Relaxed structures: Bi2O2Te

The outermost plane of Bi on both faces of a (101) film of Bi2O2Te was replaced by As, Sb or La. The film has 10 atoms in its cell. They relaxed, at the in-plane lattice that an earlier step gave it.

A (101) film of Bi2O2Te, about 8 Å thick (on the ordered crystal's own axes), relaxed in PBEsol (GPAW):
10
Lattice="6.9072 0.0018 0 -1.1404 3.7999 0 0 0 19.4189" pbc="T T F"
Bi 0.356 2.169 6.783
O 2.065 0.611 6.933
Te 4.636 3.454 7.789
O 1.12 2.399 8.787
Bi 2.883 0.857 8.929
Bi -0.541 1.901 10.489
O 1.222 0.358 10.632
Te 3.473 3.105 11.63
O 0.277 2.146 12.486
Bi 1.987 0.588 12.636

A (101) film of Bi2O2Te, about 8 Å thick (on the ordered crystal's own axes), with As for the outermost Bi, relaxed in PBEsol (GPAW):
10
Lattice="6.9072 0.0018 0 -1.1404 3.7999 0 0 0 18.8648" pbc="T T F"
O 1.916 0.567 6.745
As 0.431 2.192 6.815
Te 4.75 3.488 7.546
O 1.1 2.393 8.497
Bi 2.974 0.884 8.605
Bi 6.275 1.875 10.259
O 1.243 0.365 10.368
Te 3.36 3.071 11.319
As 1.911 0.565 12.05
O 0.427 2.191 12.12

A (101) film of Bi2O2Te, about 8 Å thick (on the ordered crystal's own axes), with Sb for the outermost Bi, relaxed in PBEsol (GPAW):
10
Lattice="6.9072 0.0018 0 -1.1404 3.7999 0 0 0 18.8648" pbc="T T F"
Sb 0.412 2.186 6.597
O 1.991 0.589 6.692
Te 4.675 3.466 7.553
O 1.107 2.395 8.481
Bi 2.925 0.869 8.657
Bi 6.325 1.89 10.208
O 1.235 0.362 10.384
Te 3.434 3.093 11.312
O 0.351 2.168 12.173
Sb 1.93 0.571 12.267

A (101) film of Bi2O2Te, about 8 Å thick (on the ordered crystal's own axes), with La for the outermost Bi, relaxed in PBEsol (GPAW):
10
Lattice="6.9072 0.0018 0 -1.1404 3.7999 0 0 0 18.8648" pbc="T T F"
La 0.425 2.19 6.458
O 2.034 0.602 6.554
Te 4.485 3.409 7.429
O 1.15 2.408 8.559
Bi 2.886 0.858 8.672
Bi -0.543 1.9 10.193
O 1.193 0.35 10.306
Te 3.624 3.15 11.436
O 0.308 2.155 12.311
La 1.918 0.567 12.406
